Relaxed structures: TiNi

The crystal structure of TiNi at 7.5 GPa was changed from P-6m2 to CsCl type or P4/nmm. The composition was held, and the atoms and the lattice relaxed at 7.5 GPa within each structure's symmetry.

TiNi (Pm-3m), at 7.5 GPa, relaxed in PBEsol (VASP):
{"group": "Pm-3m", "cell": {"a": 2.929}, "sites": [["Ni", "1b", 0.5, 0.5, 0.5], ["Ti", "1a", 0, 0, 0]]}

TiNi (P4/nmm), at 7.5 GPa, relaxed in PBEsol (VASP):
{"group": "P4/nmm", "origin": 2, "cell": {"a": 3.01, "c": 5.541}, "sites": [["Ni", "2c", 0.25, 0.25, 0.8751], ["Ti", "2c", 0.25, 0.25, 0.3421]]}
